Relaxed structures: Ca8As5Se

In Ca8As5Se, one As atom in 10 (site 1 of 2) was replaced by Si or Bi. All runs used one cell of 28 atoms, in which the atoms and the lattice relaxed.

Ca8As5Se (I-4), relaxed in r2SCAN (our DFT code):
{"group": "I-4", "cell": {"a": 8.913, "c": 8.927}, "sites": [["As", "2a", 0, 0, 0], ["As", "8g", 0.128, 0.2509, 0.3778], ["Ca", "8g", 0.0686, 0.1786, 0.6952], ["Ca", "8g", 0.0717, 0.3181, 0.0604], ["Se", "2d", 0, 0.5, 0.75]]}

Ca8As5Se (I-4), relaxed in PBEsol (our DFT code):
{"group": "I-4", "cell": {"a": 8.819, "c": 8.832}, "sites": [["As", "2a", 0, 0, 0], ["As", "8g", 0.1276, 0.2509, 0.3778], ["Ca", "8g", 0.0689, 0.1785, 0.6957], ["Ca", "8g", 0.072, 0.3187, 0.0597], ["Se", "2d", 0, 0.5, 0.75]]}

Ca8As5Se (I-4), relaxed in SG4 (VASP):
{"group": "I-4", "cell": {"a": 8.831, "c": 8.843}, "sites": [["As", "2a", 0, 0, 0], ["As", "8g", 0.1275, 0.251, 0.3779], ["Ca", "8g", 0.0691, 0.1783, 0.696], ["Ca", "8g", 0.0722, 0.3191, 0.0594], ["Se", "2d", 0, 0.5, 0.75]]}

Ca8As5Se (I-4), relaxed in HSE06 (our DFT code):
{"group": "I-4", "cell": {"a": 8.933, "c": 8.949}, "sites": [["As", "2a", 0, 0, 0], ["As", "8g", 0.1284, 0.2512, 0.3783], ["Ca", "8g", 0.068, 0.179, 0.6954], ["Ca", "8g", 0.072, 0.3182, 0.0609], ["Se", "2d", 0, 0.5, 0.75]]}

Si substituting for As (site 1 of 2) in Ca8As5Se (I-4), 1 in 10, relaxed in r2SCAN (our DFT code):
{"group": "P-4", "cell": {"a": 8.941, "c": 8.912}, "sites": [["As", "1d", 0.5, 0.5, 0.5], ["As", "4h", 0.1286, 0.2499, 0.3732], ["As", "4h", 0.2468, 0.6355, 0.119], ["Ca", "4h", 0.0698, 0.1796, 0.6888], ["Ca", "4h", 0.0755, 0.3252, 0.0592], ["Ca", "4h", 0.1826, 0.5702, 0.4367], ["Ca", "4h", 0.3192, 0.5678, 0.8025], ["Se", "2g", 0, 0.5, 0.7455], ["Si", "1a", 0, 0, 0]]}

Si substituting for As (site 1 of 2) in Ca8As5Se (I-4), 1 in 10, relaxed in PBEsol (our DFT code):
{"group": "P-4", "cell": {"a": 8.843, "c": 8.817}, "sites": [["As", "1d", 0.5, 0.5, 0.5], ["As", "4h", 0.128, 0.2498, 0.3732], ["As", "4h", 0.2469, 0.6347, 0.1195], ["Ca", "4h", 0.0701, 0.1793, 0.6897], ["Ca", "4h", 0.0754, 0.3253, 0.0581], ["Ca", "4h", 0.1818, 0.5705, 0.4377], ["Ca", "4h", 0.3196, 0.5684, 0.8024], ["Se", "2g", 0, 0.5, 0.7458], ["Si", "1a", 0, 0, 0]]}

Si substituting for As (site 1 of 2) in Ca8As5Se (I-4), 1 in 10, relaxed in SG4 (VASP):
{"group": "P-4", "cell": {"a": 8.853, "c": 8.829}, "sites": [["As", "1d", 0.5, 0.5, 0.5], ["As", "4h", 0.1279, 0.25, 0.3735], ["As", "4h", 0.247, 0.6345, 0.1196], ["Ca", "4h", 0.0701, 0.1791, 0.6903], ["Ca", "4h", 0.0753, 0.3252, 0.0578], ["Ca", "4h", 0.1813, 0.571, 0.4382], ["Ca", "4h", 0.3199, 0.5686, 0.8023], ["Se", "2g", 0, 0.5, 0.746], ["Si", "1a", 0, 0, 0]]}

Si substituting for As (site 1 of 2) in Ca8As5Se (I-4), 1 in 10, relaxed in HSE06 (our DFT code):
{"group": "P-4", "cell": {"a": 8.96, "c": 8.942}, "sites": [["As", "1d", 0.5, 0.5, 0.5], ["As", "4h", 0.1292, 0.2518, 0.3748], ["As", "4h", 0.2453, 0.6394, 0.1168], ["Ca", "4h", 0.0672, 0.1793, 0.689], ["Ca", "4h", 0.077, 0.3263, 0.0612], ["Ca", "4h", 0.1825, 0.572, 0.4357], ["Ca", "4h", 0.3174, 0.5666, 0.801], ["Se", "2g", 0, 0.5, 0.7466], ["Si", "1a", 0, 0, 0]]}

Bi substituting for As (site 1 of 2) in Ca8As5Se (I-4), 1 in 10, relaxed in r2SCAN (our DFT code):
{"group": "P-4", "cell": {"a": 8.994, "c": 8.961}, "sites": [["As", "1d", 0.5, 0.5, 0.5], ["As", "4h", 0.13, 0.2512, 0.3744], ["As", "4h", 0.2479, 0.6316, 0.1204], ["Bi", "1a", 0, 0, 0], ["Ca", "4h", 0.069, 0.1831, 0.6859], ["Ca", "4h", 0.0789, 0.332, 0.0616], ["Ca", "4h", 0.1837, 0.5697, 0.4367], ["Ca", "4h", 0.3201, 0.5664, 0.8032], ["Se", "2g", 0, 0.5, 0.7479]]}

Bi substituting for As (site 1 of 2) in Ca8As5Se (I-4), 1 in 10, relaxed in PBEsol (our DFT code):
{"group": "P-4", "cell": {"a": 8.898, "c": 8.866}, "sites": [["As", "1d", 0.5, 0.5, 0.5], ["As", "4h", 0.1294, 0.251, 0.3737], ["As", "4h", 0.2478, 0.6318, 0.1204], ["Bi", "1a", 0, 0, 0], ["Ca", "4h", 0.0696, 0.183, 0.6861], ["Ca", "4h", 0.0791, 0.3327, 0.0603], ["Ca", "4h", 0.1829, 0.5699, 0.4374], ["Ca", "4h", 0.3203, 0.5668, 0.8028], ["Se", "2g", 0, 0.5, 0.7475]]}

Bi substituting for As (site 1 of 2) in Ca8As5Se (I-4), 1 in 10, relaxed in SG4 (VASP):
{"group": "P-4", "cell": {"a": 8.91, "c": 8.877}, "sites": [["As", "1d", 0.5, 0.5, 0.5], ["As", "4h", 0.1291, 0.251, 0.3734], ["As", "4h", 0.2478, 0.6321, 0.1204], ["Bi", "1a", 0, 0, 0], ["Ca", "4h", 0.0699, 0.1828, 0.6861], ["Ca", "4h", 0.0792, 0.333, 0.0597], ["Ca", "4h", 0.1825, 0.5701, 0.4377], ["Ca", "4h", 0.3205, 0.5671, 0.8025], ["Se", "2g", 0, 0.5, 0.7475]]}

Bi substituting for As (site 1 of 2) in Ca8As5Se (I-4), 1 in 10, relaxed in HSE06 (our DFT code):
{"group": "P-4", "cell": {"a": 9.015, "c": 8.979}, "sites": [["As", "1d", 0.5, 0.5, 0.5], ["As", "4h", 0.1303, 0.2515, 0.3743], ["As", "4h", 0.2472, 0.6332, 0.1194], ["Bi", "1a", 0, 0, 0], ["Ca", "4h", 0.0683, 0.1834, 0.6855], ["Ca", "4h", 0.0797, 0.3324, 0.0617], ["Ca", "4h", 0.1837, 0.5701, 0.4359], ["Ca", "4h", 0.3194, 0.5659, 0.8025], ["Se", "2g", 0, 0.5, 0.7478]]}
